Crystal record: ScAlO3 (Cm)

The starting structure is that of Al2O3 (C2/m), with half of the Al replaced by Sc in one ordered arrangement.

Method
PBE: plane-wave DFT (VASP), gave the structure
mBJ: DFT with a model potential (VASP), at the PBE geometry
SevenNet-l3i5+D3(BJ): machine-learned potential, relaxed for itself

Computing times, on virtual CPUs of a shared server
Method | k-points | One run
PBE (VASP) | 9×5×9 | 3.4 min on 2 CPUs
mBJ (VASP) | 9×5×9 | 4.1 min on 4 CPUs
SevenNet-l3i5+D3(BJ) | n/a | under 1 s on 1 CPU
One run is the wall time to compute the 10-atom cell from scratch, at fixed geometry with those k-points, plus any analysis of its bands, orbitals and charges, which differs between methods.

Structure
The crystal is monoclinic (Cm). Its primitive cell in JSON:
{"lattice_angstrom": [[0.0, -3.1405, 0.0], [-5.9628, 0.0, 0.0017], [1.578, 1.5702, -6.1259]], "species": ["O", "O", "O", "O", "O", "O", "Al", "Al", "Sc", "Sc"], "fractional": [[0.1555, 0.1062, 0.3111], [0.8363, 0.8944, 0.6727], [0.5089, 0.262, 0.0179], [0.5159, 0.7482, 0.0318], [0.8124, 0.4226, 0.6247], [0.1649, 0.5633, 0.3299], [0.0931, 0.7961, 0.1862], [0.658, 0.3073, 0.316], [0.9165, 0.2174, 0.8329], [0.3384, 0.6825, 0.6769]]}

Properties
Property | Method and value
Band gap (eV) | PBE gives 3.89, mBJ gives 5.28
Formation energy (eV/atom) | PBE gives −3.145, SevenNet-l3i5+D3(BJ) gives −3.205
Volume per atom (Å³) | PBE gives 11.47, SevenNet-l3i5+D3(BJ) gives 11.01
Harmonic-mean electron mass (m_e) | PBE gives 0.679
Harmonic-mean hole mass (m_e) | PBE gives 3.76

In PBE the gap is indirect; the valence edge is mainly O p.

Stability
At 0 K, SevenNet-l3i5+D3(BJ) finds it unstable against strain.